Crystal record: Ta6InGa (Pm-3)

Ta6InGa was derived from Ta6InSn (Pm-3; itself made from Nb3Sn by substitution) by replacing Sn by Pb, then replacing Pb by Ga.

We optimised the atoms and lattice with plane-wave PBE in Quantum ESPRESSO, keeping the symmetry. For comparison we relaxed it with the machine-learned potential MACE-MPA-0.

Computing times, on virtual CPUs of a shared server
Method | k-points | One run
PBE (Quantum ESPRESSO) | 7×7×7 | 2 min on 4 CPUs
revTPSS (VASP) | 7×7×7 | not given
MACE-MPA-0 | n/a | under 1 s on 1 CPU
One run is the wall time to compute the 8-atom cell from scratch, at fixed geometry with those k-points, plus any analysis of its bands, orbitals and charges, which differs between methods.

The density of states is a broadened average over interpolated bands, and can be 20% or more from the value at the Fermi level itself.

data_Ta6InGa
_symmetry_space_group_name_H-M 'Pm-3'
_symmetry_Int_Tables_number 200
_cell_length_a 5.262
_cell_length_b 5.262
_cell_length_c 5.262
_cell_angle_alpha 90
_cell_angle_beta 90
_cell_angle_gamma 90
loop_
_atom_site_label
_atom_site_fract_x
_atom_site_fract_y
_atom_site_fract_z
In1 0.5 0.5 0.5
Ga1 0 0 0
Ta1 0 0.5 0.2473

At 0 K, MACE-MPA-0 finds it unstable, with imaginary vibration in a supercell of 64 atoms (down to 39i cm⁻¹). In PBE it is unstable against its elements.

Method | Formation energy (eV/atom) | Volume per atom (Å³) | Bulk modulus (GPa) | Density of states at E_F (states/eV per atom)
PBE | 0.049 | 18.21 | n/a | 1.47
MACE-MPA-0 | 0.016 | 17.76 | 125 | n/a

It has no band gap in PBE, and the states at the Fermi level are mainly Ta d.